Relaxed structures: MgScAlO4

One point defect at a time was put into MgScAlO4: O vacancy (next to 1 Mg and 3 Sc); Sc-on-Mg antisite; Al-on-Sc antisite. The perfect cell has 28 atoms. Its lattice was held, and the atoms relaxed.

A neutral O vacancy (next to 1 Mg and 3 Sc) in MgScAlO4 (R3m), 28-atom cell, relaxed in PBEsol (VASP):
{"group": "R3m", "cell": {"a": 6.484, "c": 24.836}, "sites": [["Al", "3a", 0, 0, 0.7879], ["Al", "9b", 0.001, 0.5005, 0.7863], ["Mg", "3a", 0, 0, 0.2251], ["Mg", "9b", 0.001, 0.5005, 0.2175], ["O", "3a", 0, 0, 0.1154], ["O", "3a", 0, 0, 0.7127], ["O", "3a", 0, 0, 0.8624], ["O", "9b", 0.001, 0.5005, 0.2974], ["O", "9b", 0.0045, 0.5022, 0.861], ["O", "9b", 0.1671, 0.3342, 0.4533], ["O", "9b", 0.1706, 0.3412, 0.044], ["Sc", "3a", 0, 0, 0.0052], ["Sc", "9b", 0.1702, 0.3405, 0.3391]]}

A neutral Sc-on-Mg antisite in MgScAlO4 (R3m), 28-atom cell, relaxed in PBEsol (VASP):
{"group": "R3m", "cell": {"a": 6.484, "c": 24.836}, "sites": [["Al", "3a", 0, 0, 0.787], ["Al", "9b", 0.1675, 0.335, 0.1184], ["Mg", "9b", 0.1674, 0.3348, 0.5507], ["O", "3a", 0, 0, 0.1242], ["O", "3a", 0, 0, 0.2964], ["O", "3a", 0, 0, 0.7135], ["O", "3a", 0, 0, 0.8623], ["O", "9b", 0.001, 0.5005, 0.1219], ["O", "9b", 0.0013, 0.5006, 0.2957], ["O", "9b", 0.0042, 0.5021, 0.7122], ["O", "9b", 0.1689, 0.3377, 0.1951], ["Sc", "3a", 0, 0, 0.0019], ["Sc", "3a", 0, 0, 0.218], ["Sc", "9b", 0.1687, 0.3375, 0.3385]]}

A neutral Al-on-Sc antisite in MgScAlO4 (R3m), 28-atom cell, relaxed in PBEsol (VASP):
{"group": "R3m", "cell": {"a": 6.484, "c": 24.836}, "sites": [["Al", "3a", 0, 0, 0.0038], ["Al", "3a", 0, 0, 0.7852], ["Al", "9b", 0.0035, 0.5018, 0.7862], ["Mg", "3a", 0, 0, 0.2169], ["Mg", "9b", 0.1681, 0.3363, 0.5523], ["O", "3a", 0, 0, 0.1253], ["O", "3a", 0, 0, 0.2987], ["O", "3a", 0, 0, 0.7105], ["O", "3a", 0, 0, 0.8595], ["O", "9b", 0.0026, 0.5013, 0.1173], ["O", "9b", 0.0268, 0.5134, 0.7112], ["O", "9b", 0.1692, 0.3383, 0.1956], ["O", "9b", 0.1765, 0.3529, 0.6318], ["Sc", "9b", 0.0008, 0.5004, 0.006]]}
